Trigonal Cd4Pb2SSe5 from first principles

Cd4Pb2SSe5 was derived from Cd4Hg2SSe5 (P3m1; itself made from CdSe by substitution) by replacing Hg by Pb.

Structure relaxed by r2SCAN in our DFT code. Also run on that structure: the hybrid HSE06 (VASP) and the hybrid PBE0+SOC (our DFT code). Relaxed separately: PBEsol (our DFT code).

Computing times, on virtual CPUs of a shared AMD EPYC server
Method | k-points | One run
r2SCAN (our DFT code) | 7×7×1 | 92 s on 1 CPU
PBEsol (our DFT code) | 7×7×1 | 59 s on 1 CPU
HSE06 (VASP) | 4×4×1 | not given
PBE0+SOC (our DFT code) | 4×4×1 | 3.6 min on 8 CPUs
One run is the wall time to compute the 12-atom cell from scratch, at fixed geometry with those k-points, plus any analysis of its bands, orbitals and charges, which differs between methods.

A machine-learned potential finds that this structure, once disturbed, distorts and gains at least 32 meV per atom. The formation energy's elemental references include the S8 molecule. PBE0 is a global hybrid on PBE. PBE0 typically makes a semiconductor's gap 0.5 eV too wide.

The crystal is trigonal (P3m1). Its primitive cell in extended XYZ format, in Å:
12
Lattice="4.3323 0 0 -2.1662 3.7519 0 0 0 23.0279" pbc="T T T"
S 0 2.501 3.561
Se 2.166 1.251 6.96
Se 2.166 1.251 14.027
Se 0 2.501 10.49
Se 2.166 1.251 22.09
Se 0 2.501 17.563
Cd 2.166 1.251 4.266
Cd 0 2.501 7.79
Cd 2.166 1.251 11.328
Cd 0 2.501 14.861
Pb 2.166 1.251 18.987
Pb 0 2.501 0.527

At 0 K, PBEsol finds a vibration that is very soft or unstable.

Property | Method and value
Band gap (eV) | r2SCAN gives 1.15, HSE06 gives 1.50, PBEsol gives 0.71, PBE0+SOC gives 1.92
Formation energy (eV/atom) | r2SCAN gives −0.654, PBEsol gives −0.472
Volume per atom (Å³) | r2SCAN gives 31.19, PBEsol gives 30.32
Harmonic-mean electron mass (m_e) | r2SCAN gives 0.226, PBEsol gives 0.186
Harmonic-mean hole mass (m_e) | r2SCAN gives 1.15, PBEsol gives 1.01
Highest TO phonon at Γ (cm⁻¹) | PBEsol gives 208

In r2SCAN the gap is indirect; the valence edge is mainly Se p. TASK in the program GPAW has no result, as it didn't converge within the allowed steps.